Computed properties of HfCo3Al2 (P4/mmm)

HfCo3Al2 was derived from TiFe3Al2 (P4/mmm) by replacing Fe by Co, then replacing Ti by Zr, then replacing Zr by Hf.

Method
We optimised the atoms and lattice with plane-wave r2SCAN in our DFT code, keeping the symmetry. We then ran PBEsol+SOC (VASP) on the result. For comparison we relaxed it with the hybrid HSE06 (our DFT code) and PBEsol (our DFT code).

Computing times, on virtual CPUs of a shared Intel Xeon server
Method | k-points | One run
r2SCAN (our DFT code) | 13×13×4 | 2.1 min on 1 CPU
r2SCAN (VASP) | 13×13×4 | not given
PBEsol (our DFT code) | 13×13×4 | 78 s on 1 CPU
PBEsol+SOC (VASP) | 13×13×4 | not given
mBEEF (VASP) | 13×13×4 | not given
r2SCAN+rVV10 (our DFT code) | 13×13×4 | 80 s on 1 CPU
HSE06 (our DFT code) | 11×11×3 | 64 s on 4 CPUs
RPA@r2SCAN (VASP) | n/a | not given
One run is the wall time to compute the 6-atom cell from scratch, at fixed geometry with those k-points, plus any analysis of its bands, orbitals and charges, which differs between methods. The RPA's time for a cell covers about twenty starts of its program, on the primitive cell and several k-meshes, which count as one run.

The properties listed below are for a state with no moment on Co. HSE06 tends to make a metal's bands too wide and its moments too large, so a GGA is often nearer to measurement. The density of states is a broadened average over interpolated bands, and can be 20% or more from the value at the Fermi level itself.

Properties
Property | Method and value
Formation energy (eV/atom) | r2SCAN gives −0.403, HSE06 gives −0.274, PBEsol gives −0.501
Volume per atom (Å³) | r2SCAN gives 12.62, HSE06 gives 12.55, PBEsol gives 12.53
Bulk modulus (GPa) | PBEsol gives 185
Density of states at E_F (states/eV per atom) | r2SCAN gives 0.48, HSE06 gives 0.29, PBEsol gives 0.55, PBEsol+SOC gives 0.54
Shear modulus (GPa) | PBEsol gives 91
Debye temperature from elasticity (K) | PBEsol gives 454

It has no band gap in r2SCAN, and the states at the Fermi level are mainly Co d. It has none in HSE06 either. The machine-learned potential SevenNet-0 disagrees on the shear modulus, giving 52 GPa.

Stability
At 0 K, r2SCAN finds no imaginary vibration at the zone centre. The RPA's numerical error is about 5 meV per atom in a crystal with a clear gap and 15 in one without, or at times three times that, so it doesn't resolve smaller differences. Its formation energies count from magnetic elements whose own energies can be 0.1 to 0.2 eV per atom off. In RPA@r2SCAN (VASP), at the r2SCAN geometry, this crystal's formation energy from the elements is −0.397 eV/atom.

Structure
{"space_group": "P4/mmm (No. 123)", "abc_angstrom": [2.858, 2.858, 9.265], "angles": [90, 90, 90], "sites": [["Al", "2g", 0, 0, 0.3453], ["Hf", "1a", 0, 0, 0], ["Co", "1d", 0.5, 0.5, 0.5], ["Co", "2h", 0.5, 0.5, 0.1932]]}